Relaxed structures: BeCdSSe

In BeCdSSe, every Cd atom was replaced by Ca or Sn. Each began in the structure of BeCdSSe, and the atoms and the lattice relaxed within its symmetry.

BeCdSSe (P3m1), relaxed in PBEsol (VASP):
{"group": "P3m1", "cell": {"a": 3.798, "c": 6.58}, "sites": [["Be", "1b", "1/3", "2/3", 0.9932], ["Cd", "1a", 0, 0, 0.5277], ["S", "1a", 0, 0, 0.9046], ["Se", "1b", "1/3", "2/3", 0.3265]]}

BeCdSSe (P3m1), relaxed in WC (GPAW):
{"group": "P3m1", "cell": {"a": 3.8, "c": 6.574}, "sites": [["Be", "1b", "1/3", "2/3", 0.993], ["Cd", "1a", 0, 0, 0.5274], ["S", "1a", 0, 0, 0.9039], ["Se", "1b", "1/3", "2/3", 0.3276]]}

BeCaSSe (P3m1), unstable to distortion according to a learned potential, relaxed in WC (GPAW):
{"group": "P3m1", "cell": {"a": 3.855, "c": 7.037}, "sites": [["Be", "1b", "1/3", "2/3", 0.0002], ["Ca", "1a", 0, 0, 0.5255], ["S", "1a", 0, 0, 0.9137], ["Se", "1b", "1/3", "2/3", 0.3126]]}

BeCaSSe (P3m1), unstable to distortion according to a learned potential, relaxed in r2SCAN (GPAW):
{"group": "P3m1", "cell": {"a": 3.914, "c": 7.047}, "sites": [["Be", "1b", "1/3", "2/3", 0.0024], ["Ca", "1a", 0, 0, 0.5233], ["S", "1a", 0, 0, 0.9125], ["Se", "1b", "1/3", "2/3", 0.3138]]}

BeSnSSe (P3m1), relaxed in WC (GPAW):
{"group": "P3m1", "cell": {"a": 3.589, "c": 8.461}, "sites": [["Be", "1b", "1/3", "2/3", 0.9942], ["S", "1a", 0, 0, 0.9562], ["Se", "1b", "1/3", "2/3", 0.3014], ["Sn", "1a", 0, 0, 0.5003]]}

BeSnSSe (P3m1), relaxed in r2SCAN (GPAW) (doubtful: it relaxed to a cell whose proportions differ from the given one's by over 8%):
{"group": "P3m1", "cell": {"a": 3.603, "c": 9.47}, "sites": [["Be", "1b", "1/3", "2/3", 0.971], ["S", "1a", 0, 0, 0.9623], ["Se", "1b", "1/3", "2/3", 0.3222], ["Sn", "1a", 0, 0, 0.4965]]}
